Computed properties of K3InI4 (I4/mmm)

This crystal was modelled from Tl3InI4 (I4/mmm) by replacing Tl by K.

Method
The geometry is from r2SCAN (our DFT code, 500 eV cutoff) under symmetry constraints. Single-point runs followed with the hybrid HSE06 (VASP). Values from PBEsol (our DFT code) follow a separate relaxation.

Computing times, on virtual CPUs of a shared AMD EPYC server
Method | k-points | One run
r2SCAN (our DFT code) | 5×5×5 | 63 s on 1 CPU
PBEsol (our DFT code) | 5×5×5 | 36 s on 1 CPU
revTPSS (VASP) | 5×5×5 | not given
TASK (VASP) | 5×5×5 | not given
HSE06 (VASP) | 3×3×3 | not given
HISS (our DFT code) | 3×3×3 | 42 s on 2 CPUs
One run is the wall time to compute the 8-atom cell from scratch, at fixed geometry with those k-points, plus any analysis of its bands, orbitals and charges, which differs between methods.

Spin-orbit coupling is left out of the properties listed below, though the crystal holds I. The formation energy's elemental references include the I2 molecule.

Structure
The crystal is tetragonal (I4/mmm). Its primitive cell in fractional coordinates:
a, b, c = 8.662, 8.662, 8.662 Å; α, β, γ = 131.9°, 131.9°, 70.38°
In 0.5 0.5 0
I 0.5 0 0.5
I 0 0.5 0.5
I 0.251 0.251 0
I 0.749 0.749 0
K 0 0 0
K 0.75 0.25 0.5
K 0.25 0.75 0.5

K has 6 I at 3.53 to 3.55 Å; In has 6 I at 3.52 to 3.53 Å.

Properties
Band gap (eV): r2SCAN gives 2.54, HSE06 gives 2.85, PBEsol gives 2.04
Formation energy (eV/atom): r2SCAN gives −1.526, PBEsol gives −1.357
Volume per atom (Å³): r2SCAN gives 44.10, PBEsol gives 42.05
Bulk modulus (GPa): PBEsol gives 14
Harmonic-mean electron mass (m_e): r2SCAN gives 0.365, PBEsol gives 0.329
Harmonic-mean hole mass (m_e): r2SCAN gives 0.42, PBEsol gives 0.36

In r2SCAN the gap is nearly direct; the valence edge is mainly I p and In s; the conduction edge is mainly In p. TASK in the program VASP disagrees on the band gap, giving 3.63 eV.

Stability
At 0 K, r2SCAN finds a vibration that is very soft or unstable.